Relaxed structures: ScS

Biaxial strain was applied to ScS in the (111) plane. Positive strain is tensile. The atoms and the rest of the lattice relaxed, so that the only stress is the imposed one.

ScS (Fm-3m), +1.5% biaxial strain in the (111) plane, relaxed in PBE (VASP):
{"group": "R-3m", "cell": {"a": 3.748, "c": 8.9}, "sites": [["S", "3a", 0, 0, 0], ["Sc", "3b", 0, 0, 0.5]]}

ScS (Fm-3m), +3% biaxial strain in the (111) plane, relaxed in PBE (VASP):
{"group": "R-3m", "cell": {"a": 3.803, "c": 8.769}, "sites": [["S", "3a", 0, 0, 0], ["Sc", "3b", 0, 0, 0.5]]}

ScS (Fm-3m), +4.5% biaxial strain in the (111) plane, relaxed in PBE (VASP):
{"group": "R-3m", "cell": {"a": 3.858, "c": 8.651}, "sites": [["S", "3a", 0, 0, 0], ["Sc", "3b", 0, 0, 0.5]]}

ScS (Fm-3m), +4.5% biaxial strain in the (111) plane, other dimensions held, relaxed in PBE (VASP):
{"group": "R-3m", "cell": {"a": 3.858, "c": 9.044}, "sites": [["S", "3a", 0, 0, 0], ["Sc", "3b", 0, 0, 0.5]]}
